Relaxed structures: Ga3Al4BN8

In Ga3Al4BN8, one Ga atom in 12 (site 2 of 2) was replaced by In, Sn or Pb. All runs used one cell of 64 atoms, in which the atoms and the lattice relaxed.

Ga3Al4BN8 (Cm), relaxed in HSE12:
{"group": "Cm", "cell": {"a": 9.882, "b": 6.123, "c": 7.243, "beta": 132.83}, "sites": [["Al", "2a", 0.0808, 0, 0.1638], ["Al", "2a", 0.1615, 0.5, 0.8381], ["Al", "4b", 0.4119, 0.2479, 0.3273], ["B", "2a", 0.0867, 0.5, 0.1651], ["Ga", "2a", 0.1798, 0, 0.8432], ["Ga", "4b", 0.3337, 0.2554, 0.6653], ["N", "2a", 0.2557, 0.5, 0.1702], ["N", "2a", 0.271, 0, 0.173], ["N", "2a", 0.3532, 0.5, 0.8428], ["N", "2a", 0.3904, 0, 0.8739], ["N", "4b", 0.0273, 0.2504, 0.6623], ["N", "4b", 0.0976, 0.2722, 0.3101]]}

Sn substituting for Ga (site 2 of 2) in Ga3Al4BN8 (Cm), 1 in 12, spin-polarized, relaxed in HSE06:
64
Lattice="4.9538 -6.1579 -5.3229 -4.9538 -6.1579 5.3229 -4.9882 -6.1579 -5.3548" pbc="T T T"
Al -0.046 -12.316 -9.809
N -0.591 -10.649 -9.025
N -3.046 -13.84 -7.141
N -3.046 -10.791 -7.141
Ga -0.02 -10.74 -7.124
Al -2.587 -15.354 -6.203
Ga -2.431 -12.316 -6.171
Al -2.587 -9.278 -6.203
N -0.703 -9.216 -6.183
N -0.492 -12.316 -6.016
B -4.951 -15.405 -4.476
B -4.951 -9.226 -4.476
Al -0.022 -9.23 -4.463
N -3.282 -15.405 -4.442
Al -5.022 -12.316 -4.445
N -3.173 -12.316 -4.415
N -3.282 -9.227 -4.442
N 1.82 -9.232 -4.41
N -3.135 -6.158 -4.44
B 0.093 -6.158 -4.385
N 1.727 -6.158 -4.379
N -5.532 -14.055 -3.731
N -0.603 -10.913 -3.711
N -5.532 -10.576 -3.731
N -5.545 -7.824 -3.702
Al -2.522 -13.842 -3.61
Al -2.522 -10.789 -3.61
Al -2.501 -7.69 -3.589
Al 2.471 -7.717 -3.569
N -0.567 -7.562 -3.649
N -0.567 -4.753 -3.649
Al -2.501 -4.626 -3.589
Al 2.471 -4.599 -3.569
N -8.102 -13.984 -1.873
N -8.102 -10.648 -1.873
Ga -4.935 -13.89 -1.833
N -3.004 -13.857 -1.816
N -3.004 -10.774 -1.816
Ga -0.074 -10.785 -1.807
Ga -4.935 -10.742 -1.833
Ga -4.974 -7.733 -1.801
N -3.038 -7.689 -1.813
Ga 0.004 -7.664 -1.757
Ga 0.004 -4.652 -1.757
N -3.038 -4.627 -1.813
Sn -7.29 -12.316 -1.02
Al -2.577 -12.316 -0.857
N -5.657 -9.257 -0.86
Al -2.572 -6.158 -0.87
N -0.683 -12.316 -0.847
Ga -2.417 -9.227 -0.841
N -0.694 -6.158 -0.816
Ga -2.417 -3.089 -0.841
N -0.486 -9.235 -0.669
N -0.486 -3.081 -0.669
N -5.264 -12.316 -0.586
Al -4.976 -9.244 0.86
N -3.134 -9.241 0.913
B -4.939 -6.158 0.854
N -3.293 -6.158 0.895
N -5.557 -7.561 1.612
Al -2.478 -7.708 1.728
Al -2.478 -4.608 1.728
Ga -5.028 -7.688 3.516

Sn substituting for Ga (site 2 of 2) in Ga3Al4BN8 (Cm), 1 in 12, spin-polarized, relaxed in PBEsol:
64
Lattice="4.9652 -6.1654 -5.3309 -4.9652 -6.1654 5.3309 -5.0041 -6.1654 -5.367" pbc="T T T"
Al -0.052 -12.331 -9.824
N -0.594 -10.655 -9.044
N -3.06 -13.855 -7.157
N -3.06 -10.806 -7.157
Ga -0.023 -10.753 -7.138
Al -2.598 -15.373 -6.215
Ga -2.437 -12.331 -6.186
Al -2.598 -9.288 -6.215
N -0.71 -9.227 -6.196
N -0.493 -12.331 -6.024
B -4.966 -15.428 -4.482
N -3.299 -15.425 -4.45
Al -5.036 -12.331 -4.453
B -4.966 -9.233 -4.482
N -3.299 -9.237 -4.45
Al -0.022 -9.24 -4.47
N -3.182 -12.331 -4.428
N 1.824 -9.24 -4.421
N -3.15 -6.165 -4.439
B 0.091 -6.165 -4.382
N 1.725 -6.165 -4.384
N -5.551 -14.075 -3.743
N -0.603 -10.933 -3.723
N -5.551 -10.586 -3.743
N -5.559 -7.841 -3.713
N -0.567 -7.564 -3.659
N -0.567 -4.767 -3.659
Al -2.528 -13.861 -3.62
Al -2.528 -10.801 -3.62
Al -2.506 -7.702 -3.595
Al 2.48 -7.725 -3.575
Al -2.506 -4.628 -3.595
Al 2.48 -4.606 -3.575
N -8.128 -14 -1.887
N -8.128 -10.661 -1.887
Ga -4.95 -13.905 -1.841
N -3.015 -13.877 -1.823
Ga -4.95 -10.756 -1.841
N -3.015 -10.785 -1.823
Ga -0.077 -10.799 -1.813
Ga -4.988 -7.743 -1.807
N -3.049 -7.701 -1.816
Ga 0.004 -7.675 -1.76
Ga 0.004 -4.656 -1.76
N -3.049 -4.629 -1.816
Sn -7.31 -12.331 -1.014
Al -2.589 -12.331 -0.859
N -5.675 -9.269 -0.865
Al -2.581 -6.165 -0.87
N -0.689 -12.331 -0.849
Ga -2.421 -9.24 -0.846
N -0.697 -6.165 -0.818
Ga -2.421 -3.091 -0.846
N -0.486 -9.248 -0.663
N -0.486 -3.083 -0.663
N -5.271 -12.331 -0.584
Al -4.988 -9.256 0.861
N -3.141 -9.256 0.91
B -4.953 -6.165 0.859
N -3.306 -6.165 0.897
N -5.568 -7.563 1.608
Al -2.484 -7.719 1.722
Al -2.484 -4.612 1.722
Ga -5.042 -7.697 3.518

Sn substituting for Ga (site 2 of 2) in Ga3Al4BN8 (Cm), 1 in 12, spin-polarized, relaxed in r2SCAN:
64
Lattice="4.9656 -6.1635 -5.3285 -4.9656 -6.1635 5.3285 -4.9998 -6.1635 -5.3602" pbc="T T T"
Al -0.043 -12.327 -9.818
N -0.595 -10.663 -9.031
N -3.056 -13.852 -7.149
N -3.056 -10.801 -7.149
Ga -0.019 -10.751 -7.132
Al -2.59 -15.365 -6.209
Ga -2.438 -12.327 -6.179
Al -2.59 -9.289 -6.209
N -0.704 -9.227 -6.189
N -0.496 -12.327 -6.022
B -4.962 -15.415 -4.48
Al -5.029 -12.327 -4.453
B -4.962 -9.239 -4.48
Al -0.019 -9.239 -4.466
N -3.286 -15.417 -4.446
N -3.178 -12.327 -4.419
N -3.286 -9.237 -4.446
N 1.825 -9.241 -4.415
N -3.142 -6.163 -4.443
B 0.099 -6.163 -4.394
N 1.736 -6.163 -4.385
N -5.549 -14.06 -3.731
N -0.607 -10.918 -3.712
N -5.549 -10.594 -3.731
N -5.561 -7.827 -3.702
N -0.571 -7.575 -3.654
N -0.571 -4.752 -3.654
Al -2.527 -13.855 -3.612
Al -2.527 -10.799 -3.612
Al -2.506 -7.698 -3.594
Al 2.478 -7.724 -3.572
Al -2.506 -4.629 -3.594
Al 2.478 -4.603 -3.572
N -8.128 -14.007 -1.877
N -8.128 -10.647 -1.877
Ga -4.945 -13.904 -1.832
N -3.013 -13.869 -1.818
Ga -4.945 -10.75 -1.832
N -3.013 -10.785 -1.818
Ga -0.075 -10.793 -1.807
Ga -4.984 -7.739 -1.804
N -3.047 -7.695 -1.816
Ga 0.004 -7.671 -1.761
Ga 0.004 -4.656 -1.761
N -3.047 -4.632 -1.816
Sn -7.308 -12.327 -1.029
Al -2.579 -12.327 -0.859
N -5.67 -9.264 -0.86
Al -2.574 -6.163 -0.872
N -0.684 -12.327 -0.847
Ga -2.425 -9.234 -0.843
N -0.694 -6.163 -0.818
Ga -2.425 -3.093 -0.843
N -0.492 -9.241 -0.667
N -0.492 -3.086 -0.667
N -5.271 -12.327 -0.587
Al -4.985 -9.251 0.862
N -3.14 -9.25 0.914
B -4.949 -6.163 0.854
N -3.298 -6.163 0.894
N -5.573 -7.573 1.617
Al -2.485 -7.714 1.731
Al -2.485 -4.613 1.731
Ga -5.041 -7.697 3.521

Sn substituting for Ga (site 2 of 2) in Ga3Al4BN8 (Cm), 1 in 12, spin-polarized, relaxed in HSE12:
64
Lattice="4.9435 -6.1464 -5.3135 -4.9435 -6.1464 5.3135 -4.9763 -6.1464 -5.344" pbc="T T T"
Al -0.045 -12.293 -9.791
N -0.589 -10.632 -9.006
N -3.039 -13.814 -7.127
N -3.039 -10.771 -7.127
Ga -0.02 -10.721 -7.111
Al -2.58 -15.325 -6.191
Ga -2.426 -12.293 -6.159
Al -2.58 -9.26 -6.191
N -0.699 -9.199 -6.173
N -0.491 -12.293 -6.006
B -4.94 -15.376 -4.467
B -4.94 -9.209 -4.467
Al -0.021 -9.213 -4.455
N -3.271 -15.377 -4.433
Al -5.012 -12.293 -4.435
N -3.165 -12.293 -4.406
N -3.271 -9.209 -4.433
N 1.817 -9.216 -4.402
N -3.127 -6.146 -4.431
B 0.091 -6.146 -4.378
N 1.724 -6.146 -4.372
N -5.518 -14.032 -3.724
N -0.601 -10.891 -3.702
N -5.518 -10.554 -3.724
N -5.532 -7.807 -3.692
Al -2.517 -13.817 -3.602
Al -2.517 -10.769 -3.602
Al -2.496 -7.675 -3.582
Al 2.465 -7.703 -3.562
N -0.566 -7.549 -3.642
N -0.566 -4.744 -3.642
Al -2.496 -4.618 -3.582
Al 2.465 -4.59 -3.562
N -8.082 -13.956 -1.866
N -8.082 -10.63 -1.866
Ga -4.925 -13.863 -1.83
N -2.998 -13.831 -1.812
N -2.998 -10.754 -1.812
Ga -0.073 -10.765 -1.803
Ga -4.925 -10.723 -1.83
Ga -4.963 -7.719 -1.797
N -3.031 -7.675 -1.809
Ga 0.004 -7.65 -1.754
N -3.031 -4.618 -1.809
Ga 0.004 -4.643 -1.754
Sn -7.274 -12.293 -1.016
Al -2.57 -12.293 -0.856
N -5.643 -9.24 -0.859
Al -2.566 -6.146 -0.868
N -0.68 -12.293 -0.846
Ga -2.413 -9.21 -0.839
N -0.691 -6.146 -0.814
Ga -2.413 -3.083 -0.839
N -0.486 -9.219 -0.67
N -0.486 -3.074 -0.67
N -5.256 -12.293 -0.584
Al -4.965 -9.227 0.859
N -3.126 -9.223 0.912
B -4.928 -6.146 0.853
N -3.285 -6.146 0.894
N -5.545 -7.549 1.612
Al -2.471 -7.693 1.726
Al -2.471 -4.6 1.726
Ga -5.016 -7.674 3.51

Pb substituting for Ga (site 2 of 2) in Ga3Al4BN8 (Cm), 1 in 12, spin-polarized, relaxed in HSE06:
64
Lattice="4.9662 -6.1696 -5.335 -4.9662 -6.1696 5.335 -5.0023 -6.1696 -5.3685" pbc="T T T"
Al -0.09 -12.339 -9.808
N -0.609 -10.64 -9.037
N -3.057 -13.858 -7.154
N -3.057 -10.82 -7.154
Ga -0.017 -10.76 -7.138
Al -2.606 -15.384 -6.229
Ga -2.431 -12.339 -6.192
Al -2.606 -9.295 -6.229
N -0.714 -9.236 -6.2
N -0.487 -12.339 -6.036
B -4.969 -15.433 -4.482
N -3.303 -15.432 -4.452
Al -5.024 -12.339 -4.486
B -4.969 -9.246 -4.482
N -3.303 -9.247 -4.452
Al -0.029 -9.247 -4.481
N -3.178 -12.339 -4.436
N 1.813 -9.226 -4.446
B 0.143 -6.17 -4.435
N 1.765 -6.17 -4.362
N -3.226 -6.17 -4.286
N -5.576 -14.017 -3.699
N -0.605 -10.939 -3.734
N -5.576 -10.662 -3.699
N -5.576 -7.869 -3.702
N -0.573 -7.576 -3.68
N -0.573 -4.763 -3.68
Al -2.518 -13.867 -3.635
Al -2.518 -10.812 -3.635
Al -2.519 -7.713 -3.569
Al 2.475 -7.74 -3.566
Al -2.519 -4.626 -3.569
Al 2.475 -4.599 -3.566
N -8.166 -14.082 -1.946
N -8.166 -10.597 -1.946
Ga -4.904 -13.95 -1.828
N -2.975 -13.9 -1.843
N -2.975 -10.779 -1.843
Ga -0.086 -10.806 -1.81
Ga -4.904 -10.728 -1.828
Ga -4.983 -7.749 -1.803
N -3.044 -7.715 -1.792
Ga 0.008 -7.677 -1.775
Ga 0.008 -4.662 -1.775
N -3.044 -4.624 -1.792
Pb -7.322 -12.339 -0.934
Al -2.621 -12.339 -0.864
N -5.68 -9.273 -0.865
Al -2.576 -6.17 -0.872
N -0.694 -12.339 -0.84
Ga -2.407 -9.249 -0.845
N -0.694 -6.17 -0.834
Ga -2.407 -3.09 -0.845
N -5.065 -12.339 -0.662
N -0.485 -9.238 -0.652
N -0.485 -3.101 -0.652
Al -4.996 -9.261 0.854
N -3.153 -9.283 0.889
B -4.954 -6.17 0.856
N -3.288 -6.17 0.902
N -5.571 -7.57 1.601
Al -2.522 -7.755 1.703
Al -2.522 -4.584 1.703
Ga -5.052 -7.703 3.525

Pb substituting for Ga (site 2 of 2) in Ga3Al4BN8 (Cm), 1 in 12, spin-polarized, relaxed in PBEsol:
64
Lattice="4.9775 -6.1766 -5.3416 -4.9775 -6.1766 5.3416 -5.0165 -6.1766 -5.3778" pbc="T T T"
Al -0.094 -12.353 -9.818
N -0.612 -10.644 -9.054
N -3.07 -13.871 -7.165
N -3.07 -10.835 -7.165
Ga -0.018 -10.772 -7.151
Al -2.616 -15.4 -6.236
Ga -2.436 -12.353 -6.204
Al -2.616 -9.306 -6.236
N -0.72 -9.247 -6.21
N -0.488 -12.353 -6.042
B -4.982 -15.45 -4.484
N -3.318 -15.449 -4.458
Al -5.035 -12.353 -4.494
B -4.982 -9.256 -4.484
N -3.318 -9.257 -4.458
Al -0.028 -9.258 -4.485
N 1.818 -9.235 -4.455
N -3.186 -12.353 -4.446
B 0.136 -6.177 -4.434
N 1.761 -6.177 -4.368
N -3.239 -6.177 -4.277
N -5.587 -14.039 -3.71
N -0.604 -10.958 -3.743
N -5.587 -10.668 -3.71
N -5.589 -7.886 -3.712
N -0.572 -7.577 -3.689
N -0.572 -4.777 -3.689
Al -2.522 -13.884 -3.643
Al -2.522 -10.822 -3.643
Al -2.522 -7.726 -3.574
Al 2.483 -7.748 -3.571
Al -2.522 -4.627 -3.574
Al 2.483 -4.605 -3.571
N -8.19 -14.102 -1.958
N -8.19 -10.605 -1.958
Ga -4.918 -13.967 -1.833
N -2.986 -13.916 -1.847
N -2.986 -10.791 -1.847
Ga -0.087 -10.818 -1.815
Ga -4.918 -10.739 -1.833
Ga -4.996 -7.758 -1.81
N -3.055 -7.728 -1.794
Ga 0.007 -7.686 -1.778
Ga 0.007 -4.667 -1.778
N -3.055 -4.625 -1.794
Pb -7.343 -12.353 -0.933
Al -2.63 -12.353 -0.864
N -5.698 -9.283 -0.868
Al -2.586 -6.177 -0.873
N -0.699 -12.353 -0.842
Ga -2.411 -9.262 -0.848
N -0.7 -6.177 -0.837
Ga -2.411 -3.092 -0.848
N -5.082 -12.353 -0.663
N -0.484 -9.249 -0.649
N -0.484 -3.104 -0.649
Al -5.006 -9.271 0.856
N -3.159 -9.295 0.887
B -4.965 -6.177 0.86
N -3.302 -6.177 0.903
N -5.582 -7.572 1.599
Al -2.523 -7.761 1.699
Al -2.523 -4.592 1.699
Ga -5.064 -7.711 3.527

Pb substituting for Ga (site 2 of 2) in Ga3Al4BN8 (Cm), 1 in 12, spin-polarized, relaxed in r2SCAN:
64
Lattice="4.9782 -6.1767 -5.3434 -4.9782 -6.1767 5.3434 -5.0108 -6.1767 -5.3736" pbc="T T T"
Al -0.085 -12.353 -9.816
N -0.612 -10.656 -9.047
N -3.064 -13.874 -7.163
N -3.064 -10.833 -7.163
Ga -0.014 -10.773 -7.148
Al -2.606 -15.399 -6.237
Ga -2.437 -12.353 -6.201
Al -2.606 -9.308 -6.237
N -0.713 -9.247 -6.208
N -0.49 -12.353 -6.045
B -4.975 -15.453 -4.488
N -3.304 -15.45 -4.458
Al -5.03 -12.353 -4.49
B -4.975 -9.254 -4.488
N -3.304 -9.257 -4.458
Al -0.026 -9.259 -4.486
N 1.819 -9.235 -4.453
N -3.182 -12.353 -4.441
B 0.15 -6.177 -4.448
N 1.773 -6.177 -4.372
N -3.235 -6.177 -4.271
N -5.59 -14.025 -3.699
N -0.607 -10.947 -3.737
N -5.59 -10.682 -3.699
N -5.59 -7.874 -3.703
N -0.577 -7.593 -3.683
N -0.577 -4.76 -3.683
Al -2.521 -13.883 -3.639
Al -2.521 -10.824 -3.639
Al -2.522 -7.724 -3.568
Al 2.481 -7.749 -3.571
Al -2.522 -4.629 -3.568
Al 2.481 -4.605 -3.571
N -8.183 -14.108 -1.952
N -8.183 -10.599 -1.952
Ga -4.913 -13.967 -1.829
N -2.982 -13.913 -1.845
N -2.982 -10.793 -1.845
Ga -0.082 -10.817 -1.814
Ga -4.913 -10.74 -1.829
Ga -4.992 -7.757 -1.804
N -3.052 -7.725 -1.791
Ga 0.008 -7.686 -1.778
Ga 0.008 -4.667 -1.778
N -3.052 -4.629 -1.791
Pb -7.342 -12.353 -0.927
Al -2.617 -12.353 -0.867
N -5.691 -9.283 -0.865
Al -2.578 -6.177 -0.872
N -0.69 -12.353 -0.84
Ga -2.414 -9.262 -0.846
N -0.695 -6.177 -0.835
Ga -2.414 -3.092 -0.846
N -5.077 -12.353 -0.664
N -0.489 -9.25 -0.653
N -0.489 -3.104 -0.653
Al -5.004 -9.271 0.858
N -3.16 -9.295 0.89
B -4.963 -6.177 0.857
N -3.291 -6.177 0.903
N -5.586 -7.584 1.607
Al -2.527 -7.765 1.704
Al -2.527 -4.589 1.704
Ga -5.061 -7.713 3.529

Pb substituting for Ga (site 2 of 2) in Ga3Al4BN8 (Cm), 1 in 12, spin-polarized, relaxed in HSE12:
64
Lattice="4.9556 -6.158 -5.3233 -4.9556 -6.158 5.3233 -4.9921 -6.158 -5.3572" pbc="T T T"
Al -0.088 -12.316 -9.789
N -0.607 -10.622 -9.016
N -3.051 -13.832 -7.139
N -3.051 -10.8 -7.138
Ga -0.017 -10.74 -7.123
Al -2.601 -15.354 -6.216
Ga -2.427 -12.316 -6.179
Al -2.601 -9.278 -6.216
N -0.712 -9.219 -6.188
N -0.488 -12.316 -6.025
B -4.959 -15.403 -4.472
Al -5.014 -12.316 -4.476
B -4.959 -9.229 -4.472
Al -0.03 -9.23 -4.471
N -3.295 -15.402 -4.443
N -3.172 -12.316 -4.426
N -3.295 -9.23 -4.443
N 1.81 -9.209 -4.436
B 0.143 -6.158 -4.425
N 1.763 -6.158 -4.352
N -3.214 -6.158 -4.288
N -5.564 -13.99 -3.689
N -0.604 -10.916 -3.724
N -5.564 -10.642 -3.689
N -5.563 -7.852 -3.693
N -0.572 -7.563 -3.671
N -0.572 -4.753 -3.671
Al -2.514 -13.841 -3.627
Al -2.514 -10.791 -3.627
Al -2.514 -7.698 -3.563
Al 2.47 -7.725 -3.558
Al -2.514 -4.618 -3.563
Al 2.47 -4.591 -3.558
N -8.151 -14.055 -1.94
N -8.151 -10.577 -1.94
Ga -4.894 -13.923 -1.823
N -2.969 -13.874 -1.839
N -2.969 -10.758 -1.839
Ga -0.088 -10.785 -1.806
Ga -4.894 -10.709 -1.823
Ga -4.973 -7.734 -1.799
N -3.039 -7.7 -1.79
Ga 0.008 -7.663 -1.77
Ga 0.008 -4.653 -1.77
N -3.039 -4.616 -1.79
Pb -7.306 -12.316 -0.94
Al -2.615 -12.316 -0.862
N -5.668 -9.255 -0.864
Al -2.57 -6.158 -0.87
N -0.692 -12.316 -0.839
Ga -2.403 -9.231 -0.844
N -0.692 -6.158 -0.833
Ga -2.403 -3.085 -0.844
N -5.056 -12.316 -0.66
N -0.485 -9.22 -0.653
N -0.485 -3.096 -0.653
N -3.146 -9.265 0.887
Al -4.985 -9.244 0.852
B -4.944 -6.158 0.854
N -3.28 -6.158 0.901
N -5.56 -7.558 1.599
Al -2.517 -7.741 1.702
Al -2.517 -4.575 1.702
Ga -5.043 -7.689 3.517
